Crystal record: ScPdSn (P-62m)

ScPdSn was derived from ScPtSn (P-62m) by replacing Pt by Pd.

VASP relaxed the cell in r2SCAN, with PBE PAW potentials (Sc_sv, Pd, Sn_d), a 450 eV cutoff, Gaussian smearing of 0.1 eV. That geometry also served for TM (VASP). A copy was also relaxed with PBEsol (VASP) and the machine-learned potential PET-OMAD-S.

Computing times, on virtual CPUs of a shared Intel Xeon server
Method | k-points | One run
r2SCAN (VASP) | 5×5×9 | 4.4 min on 1 CPU
PBEsol (VASP) | 5×5×9 | 2.4 min on 1 CPU
MS2 (VASP) | 5×5×9 | 2.6 min on 2 CPUs
TM (VASP) | 5×5×9 | 12 min on 1 CPU
PET-OMAD-S | n/a | under 1 s on 1 CPU
One run is the wall time to compute the 9-atom cell from scratch, at fixed geometry with those k-points, plus any analysis of its bands, orbitals and charges, which differs between methods.

Optical values are for the mean permittivity over polarisations, from direct transitions, broadened by 0.1 eV or more, and lack excitons, local fields and phonons. They have a k-mesh of their own (8×8×12), which can leave them a few per cent off. Free electrons have Gaussian fillings of 0.2 eV here, and an assumed damping of 0.1 eV. In tests on known metals, the reflectance of orange or red light was typically 5 points off, but up to 30 in coloured ones such as copper and gold. In tests on known crystals, the index and extinction at 193 nm were typically 0.1 off, and at times 0.6. TM is Tao and Mo's meta-GGA, which comes from an expansion of the density matrix. The density of states is a broadened average over interpolated bands, and can be 20% or more from the value at the Fermi level itself.

The crystal is hexagonal (P-62m). Its primitive cell in extended XYZ format, in Å:
9
Lattice="7.4967 0 0 -3.7484 6.4923 0 0 0 3.6073" pbc="T T T"
Sc -2.278 3.946 0
Sc 4.556 0 0
Sc 1.47 2.547 0
Sn -1.026 1.778 1.804
Sn 2.053 0 1.804
Sn 2.722 4.715 1.804
Pd 0 0 0
Pd 3.748 2.164 1.804
Pd 0 4.328 1.804

Property | r2SCAN | PBEsol | PET-OMAD-S | TM
Formation energy (eV/atom) | −0.886 | −0.904 | −0.913 | n/a
Volume per atom (Å³) | 19.51 | 18.97 | 18.94 | n/a
Reflectance at 589 nm (%) | 52.1 | 53.4 | n/a | 52.5
Refractive index at 589 nm | 3.78 | 3.83 | n/a | 3.73
Extinction coefficient at 193 nm | 2.16 | 2.19 | n/a | 2.12
Bulk modulus (GPa) | n/a | n/a | 110 | n/a
Density of states within 0.4 eV of E_F (states/eV per atom) | 0.37 | 0.42 | n/a | 0.42

It has no band gap in r2SCAN, and the states at the Fermi level are mainly Sc d and Pd d.

A sample of this composition has been made, with a cell that fits P-62c (Mishra et al., 2001).

At 0 K, PET-OMAD-S finds it unstable, with imaginary vibration in a supercell of 18 atoms (down to 46i cm⁻¹).